Relaxed structures: Li4SiCS6

In Li4SiCS6, every Li atom was replaced by Na or Cu. Each began in the structure of Li4SiCS6, and the atoms and the lattice relaxed within its symmetry.

Li4SiCS6 (C2), relaxed in PBE (SIESTA):
{"group": "C2", "cell": {"a": 11.927, "b": 6.655, "c": 7.199, "beta": 125.75}, "sites": [["C", "2b", 0, 0.9185, 0.5], ["Li", "4c", 0.1599, 0.4311, 0.4747], ["Li", "4c", 0.196, 0.5681, 0.0556], ["S", "2a", 0, 0.39, 0], ["S", "2b", 0, 0.6624, 0.5], ["S", "4c", 0.1207, 0.0528, 0.4856], ["S", "4c", 0.1789, 0.9265, 0.0828], ["Si", "2a", 0, 0.0721, 0]]}

Na4SiCS6 (C2), relaxed in PBE (SIESTA):
{"group": "C2", "cell": {"a": 11.076, "b": 6.587, "c": 7.94, "beta": 108.81}, "sites": [["C", "2b", 0, 0.9068, 0.5], ["Na", "4c", 0.1486, 0.6798, 0.875], ["Na", "4c", 0.1505, 0.3271, 0.3829], ["S", "2a", 0, 0.401, 0], ["S", "2b", 0, 0.6423, 0.5], ["S", "4c", 0.1247, 0.0409, 0.6485], ["S", "4c", 0.1549, 0.9339, 0.1694], ["Si", "2a", 0, 0.0863, 0]]}

Cu4SiCS6 (C2), relaxed in PBE (SIESTA):
{"group": "C2", "cell": {"a": 10.804, "b": 6.209, "c": 7.5, "beta": 118.91}, "sites": [["C", "2b", 0, 0.9005, 0.5], ["Cu", "4c", 0.202, 0.4206, 0.6049], ["Cu", "4c", 0.2169, 0.578, 0.1438], ["S", "2a", 0, 0.4237, 0], ["S", "2b", 0, 0.6245, 0.5], ["S", "4c", 0.1411, 0.0501, 0.5023], ["S", "4c", 0.1796, 0.9304, 0.0333], ["Si", "2a", 0, 0.093, 0]]}
